Relaxed structures: GaAlO3

The amount of P in GaAlO3 was varied, by putting it in place of one O atom (next to 1 Al and 2 Ga) in cells of 30, 20 and 10 atoms. In each cell the atoms and the lattice relaxed.

GaAlO3 (Cm), relaxed in PBEsol (VASP):
{"group": "Cm", "cell": {"a": 12.066, "b": 2.983, "c": 5.723, "beta": 103.81}, "sites": [["Al", "2a", 0.0929, 0, 0.7974], ["Al", "2a", 0.1585, 0.5, 0.3147], ["Ga", "2a", 0.3424, 0, 0.6827], ["Ga", "2a", 0.4114, 0.5, 0.2053], ["O", "2a", 0.0006, 0.5, 0.2604], ["O", "2a", 0.0095, 0.5, 0.7483], ["O", "2a", 0.1602, 0, 0.1095], ["O", "2a", 0.1694, 0, 0.5603], ["O", "2a", 0.3227, 0.5, 0.4308], ["O", "2a", 0.3325, 0.5, 0.8905]]}

P substituting for O (next to 1 Al and 2 Ga) in GaAlO3 (Cm), 5.56% P, spin-polarized, relaxed in PBEsol (VASP):
30
Lattice="-1.3775 3.0492 5.549 -4.8421 1.5357 -5.5814 -6.2203 -4.5857 -0.0198" pbc="T T T"
O -5.25 -0.002 -4.22
Ga -9.462 -1.504 -3.81
O -7.513 -1.517 -3.152
O -9.551 0.025 -2.44
O -3.331 1.499 -2.407
Al -7.729 -3.051 -1.828
Al -7.711 -0.01 -1.816
P -5.992 3.044 -1.843
O -5.865 -0.003 -1.461
Ga -4.978 -1.534 -1.167
Ga -10.974 0.112 -1.212
Ga -4.713 1.433 -1.135
O -7.989 -1.521 -0.66
O -1.933 0.064 -0.527
O -8.148 1.444 -0.534
O -4.345 -1.563 0.55
O -10.585 0.077 0.566
O -4.265 1.5 0.65
Al -7.614 -1.481 1.082
Al -1.385 -0.014 1.185
Al -7.557 1.499 1.163
O -6.694 -3.039 1.379
O -6.606 -0.006 1.384
Ga -4.619 -0.042 1.731
Ga -4.613 3.096 1.687
O -8.958 -1.321 2.265
O -2.738 -0.22 2.342
O -4.855 1.512 3.199
O -7.28 0.008 4.076
Al -3.345 1.504 4.171

P substituting for O (next to 1 Al and 2 Ga) in GaAlO3 (Cm), 8.33% P, spin-polarized, relaxed in PBEsol (VASP):
20
Lattice="0.0062 -6.173 -0.016 6.3269 1.5369 0.0712 -1.3613 -3.0699 5.5297" pbc="T T T"
O 1.902 0.037 0.598
O 1.951 -3.129 0.688
Al 4.946 -4.661 1.228
Al 4.946 -1.526 1.21
O 5.926 -0.007 1.418
O 5.873 -3.094 1.455
Ga 1.678 -1.52 1.735
Ga 1.691 -4.666 1.791
O 3.559 -4.804 2.379
O 3.577 -1.38 2.37
O 1.574 -6.229 3.175
O 1.51 -3.002 3.196
P 5.224 -3.129 3.736
Al 3.448 -6.169 3.767
Al 3.032 -3.062 4.14
O 5.296 -6.115 4.217
Ga 0.171 -6.245 4.432
Ga -0.008 -2.97 4.383
O 3.061 -7.649 5.039
O 3.016 -4.666 5.035

P substituting for O (next to 1 Al and 2 Ga) in GaAlO3 (Cm), 16.7% P, relaxed in PBEsol (VASP):
10
Lattice="0 2.8975 0 -0.7818 0 5.4283 7.2889 -1.4488 1.0262" pbc="T T T"
O 2.215 0 1.29
Al 5.651 1.449 1.661
O 6.591 0 1.88
Ga 2.181 1.449 2.547
O 4.362 1.449 2.933
P -0.236 1.449 3.356
O 2.435 0 3.917
Al 4.256 0 4.268
Ga 0.806 0 4.999
O 4.274 1.449 5.423
